Crystal record: LaPbS2Cl (P21/m)

LaPbS2Cl was built from LaPbO2Cl (P21/m) by replacing O by S.

We optimised the atoms and lattice with plane-wave HSE06 in our DFT code, keeping the symmetry. For comparison we relaxed it with r2SCAN (our DFT code) and the machine-learned potential SevenNet-0+D3(BJ).

Computing times, on virtual CPUs of a shared Intel Xeon server
Method | k-points | One run
HSE06 (our DFT code) | 3×4×2 | 2.9 min on 2 CPUs
r2SCAN (our DFT code) | 4×6×3 | 2.2 min on 2 CPUs
r2SCAN+rVV10 (our DFT code) | 4×6×3 | 72 s on 2 CPUs
HSE12 (VASP) | 2×4×2 | not given
SevenNet-0+D3(BJ) | n/a | under 1 s on 1 CPU
One run is the wall time to compute the 10-atom cell from scratch, at fixed geometry with those k-points, plus any analysis of its bands, orbitals and charges, which differs between methods. Semilocal runs correct the energies, forces and stresses of HSE06 (our DFT code) for a coarse k-mesh, and a single run's time leaves them out.

The cell's proportions changed by 29% as it relaxed. Spin-orbit coupling is left out of the properties listed below, though the crystal holds Pb. The formation energy's elemental references include the S8 molecule. The HSE06 k-mesh is coarse, which can put its gap about 0.05 eV off.

The crystal is monoclinic (P21/m). Its primitive cell in POSCAR format:
LaPbS2Cl
1.0
7.3455 0 -0.1709
0 4.3577 0
-2.8405 0 10.8366
S Cl La Pb
4 2 2 2
Direct
0.0569 0.75 0.1296
0.9431 0.25 0.8704
0.0795 0.75 0.6429
0.9205 0.25 0.3571
0.5515 0.75 0.1256
0.4485 0.25 0.8744
0.197 0.75 0.9145
0.803 0.25 0.0855
0.152 0.75 0.3921
0.848 0.25 0.6079

La has 3 Cl at 2.97 to 3.00 and 4 S at 2.82 to 2.92 Å; Pb has 4 S at 2.73 to 3.00 Å.

Property | Method and value
Band gap (eV) | HSE06 gives 2.42, r2SCAN gives 2.03
Formation energy (eV/atom) | HSE06 gives −1.708, r2SCAN gives −1.805, SevenNet-0+D3(BJ) gives −1.628
Volume per atom (Å³) | HSE06 gives 34.48, r2SCAN gives 34.30, SevenNet-0+D3(BJ) gives 32.91
Bulk modulus (GPa) | SevenNet-0+D3(BJ) gives 18
Harmonic-mean electron mass (m_e) | r2SCAN gives 0.594

At 0 K, HSE06 finds no imaginary vibration at the zone centre.